Crystal record: BaBi2V2O9 (Cmc21)

The starting structure is that of BaBi2Nb2O9 (Cmc21), with Nb replaced by V.

VASP relaxed the atoms and the lattice in PBE+U, with PBE PAW potentials (O, V_pv, Ba_sv_GW, Bi), a 520 eV cutoff, Gaussian smearing of 0.05 eV, U = 3.25 eV on V d and 4×4×4 k-points along the computed cell's own vectors. r2SCAN was run once at that geometry, with no U, from the same starting spins. The spins are collinear and spin–orbit coupling is left out, so no moment has an orbital part. An atom's moment is the part within a sphere round it, so the atoms' moments needn't add up to the cell's.

Computing times, on virtual CPUs of a shared server
Method | k-points | Work | Runs | Total CPU time
PBE+U (VASP) | 4×4×4 | 1 cell of 28 atoms, relaxed | 5 | 6.5 h
r2SCAN (VASP) | 4×4×4 | 1 cell of 28 atoms, fixed geometry | 1 | 2.4 h
A total includes any relaxation, mostly from another method's geometry, and further runs for band edges, spin states, other properties or references, whose cells and meshes can differ.

The atoms moved far, or the cell changed much in shape, as it relaxed. So its bonds may not be those of the starting structure. The PBE+U formation energy is against the pure elements, each relaxed by the same method but with no U on V. It includes the fitted corrections of Wang et al. (2021) that the Materials Project uses: −0.687 eV for each O and −1.700 eV for each V. In a test on known compounds, such values lay typically 0.05 eV per atom from measured enthalpies, and over 0.18 in one case of ten. It doesn't show whether the crystal is stable against other compounds.

The crystal is orthorhombic (Cmc21). Its 28-atom cell in POSCAR format:
BaBi2V2O9
1.0
0 6.1826 0
0 0 6.5405
11.1316 -3.0913 0
O V Ba Bi
18 4 2 4
Direct
0.1891 0.7598 0.5093
0.612 0.1846 0.1373
0.4452 0.4149 0.3012
0.5253 0.6846 0.1373
0.8953 0.1687 0.8365
0.0588 0.1687 0.1635
0.856 0.9149 0.3012
0.5548 0.9149 0.6988
0.9412 0.6687 0.8365
0.1047 0.6687 0.1635
0.4747 0.1846 0.8627
0.388 0.6846 0.8627
0.8109 0.2598 0.4907
0.6798 0.7598 0.4907
0.3202 0.2598 0.5093
0.144 0.4149 0.6988
0.7741 0.9076 0
0.2259 0.4076 0
0.169 0.5181 0.8422
0.6733 0.0181 0.8422
0.3267 0.5181 0.1578
0.831 0.0181 0.1578
0.7568 0.4831 0
0.2432 0.9831 0
0.1095 0.1146 0.6042
0.4947 0.6146 0.6042
0.8905 0.6146 0.3958
0.5053 0.1146 0.3958

Spin moments in μB, in the same order of atoms:
PBE+U: 0.00 0.00 0.00 0.00 0.00 0.00 0.00 0.00 0.00 0.00 0.00 0.00 0.00 0.00 0.00 0.00 0.00 0.00 0.00 0.00 0.00 0.00 0.00 0.00 0.00 0.00 0.00 0.00
r2SCAN: 0.00 0.00 0.00 0.00 0.00 0.00 0.00 0.00 0.00 0.00 0.00 0.00 0.00 0.00 0.00 0.00 0.00 0.00 0.00 0.00 0.00 0.00 0.00 0.00 0.00 0.00 0.00 0.00

Net spin moment of the 28-atom cell: PBE+U gives 0.00 μB, r2SCAN gives 0.00 μB
Formation energy: PBE+U gives −2.288 eV/atom
Volume: PBE+U gives 16.08 Å³ per atom

In PBE+U the state given has no atom with a moment of 0.1 μB or more, and a gap at the computed k-points. Its spins started with sizes of 3 μB on V. The crystal was first relaxed from a start with parallel spins, and two other patterns of signs were then tried at that geometry. Both ended with much the same moments as the first. An order that wasn't tried may lie lower. The relaxation kept the symmetry of the atoms and their starting spins. Any distortions of under 0.02 Å were then averaged out.